Computed properties of Cs2SnO2 (P-1)

This crystal was derived from Cs2PbO2 (P-1) by replacing Pb by Sn.

How was it computed?
The geometry is from r2SCAN (VASP, 520 eV cutoff) under symmetry constraints. Single-point runs followed with the hybrid HSE06 (VASP). Values from PBEsol (Quantum ESPRESSO) follow a separate relaxation.

Computing times, on virtual CPUs of a shared Intel Xeon server
Method | k-points | One run
r2SCAN (VASP) | 3×3×2 | not given
PBEsol (Quantum ESPRESSO) | 3×3×2 | 6 min on 16 CPUs
TPSS (VASP) | 3×3×2 | not given
SCAN+rVV10 (VASP) | 3×3×2 | not given
r2SCAN0 (VASP) | 2×2×1 | not given
HSE06 (VASP) | 2×2×1 | not given
One run is the wall time to compute the 20-atom cell from scratch, at fixed geometry with those k-points, plus any analysis of its bands, orbitals and charges, which differs between methods.

Where are the atoms?
Triclinic, P-1 (No. 2), with a = 7.737 Å, b = 8.100 Å, c = 10.857 Å, α = 76.9°, β = 71.8°, γ = 61.9°
O 2i (0.822, 0.670, 0.0072), 2i (0.207, 0.704, 0.0175), 2i (0.699, 0.084, 0.6396), 2i (0.344, 0.013, 0.6119)
Cs 2i (0.010, 0.740, 0.5111), 2i (0.019, 0.041, 0.1806), 2i (0.535, 0.077, 0.1399), 2i (0.507, 0.558, 0.1957)
Sn 2i (0.049, 0.556, 0.1113), 2i (0.499, 0.184, 0.5281)

Sn has 3 O at 2.00 to 2.13 Å.

What does the calculation predict?
Band gap (eV): r2SCAN gives 1.80, HSE06 gives 2.31, PBEsol gives 1.47
Formation energy (eV/atom): r2SCAN gives −1.541, PBEsol gives −1.416
Volume per atom (Å³): r2SCAN gives 28.38, PBEsol gives 27.17
Harmonic-mean electron mass (m_e): r2SCAN gives 0.801, PBEsol gives 0.793
Harmonic-mean hole mass (m_e): r2SCAN gives 1.43

In r2SCAN the gap is direct; the valence edge is mainly O p and Sn p; the conduction edge is mainly Sn p and O p. r2SCAN0 typically makes a semiconductor's gap 0.7 eV too wide. The hybrid r2SCAN0 in the program VASP disagrees on the band gap, giving 3.18 eV.

What is known of its stability?
At 0 K, the machine-learned potential MACE-MPA-0 finds no imaginary vibration in a supercell of 80 atoms.